Relaxed structures: Bi2Te3

In a sheet of Bi2Te3, every Te atom was replaced by S or Se. Each began in the structure of Bi2Te3, and the atoms and the in-plane lattice relaxed within its symmetry.

A sheet of Bi2Te3, relaxed in LDA (GPAW):
5
Lattice="4.2975 0 0 -2.1488 3.7218 0 0 0 20.5133" pbc="T T F"
Te 0 2.481 6.528
Bi 2.149 1.241 8.24
Te 0 0 10.257
Bi 0 2.481 12.273
Te 2.149 1.241 13.986

A sheet of Bi2S3, relaxed in LDA (GPAW):
5
Lattice="3.9505 0 0 -1.9753 3.4213 0 0 0 19.6899" pbc="T T F"
S 0 2.281 6.564
Bi 1.975 1.14 8.005
S 0 0 9.845
Bi 0 2.281 11.685
S 1.975 1.14 13.126

A sheet of Bi2Se3, relaxed in LDA (GPAW):
5
Lattice="4.07 0 0 -2.035 3.5247 0 0 0 20.0269" pbc="T T F"
Se 0 2.35 6.542
Bi 2.035 1.175 8.103
Se 0 0 10.013
Bi 0 2.35 11.924
Se 2.035 1.175 13.485
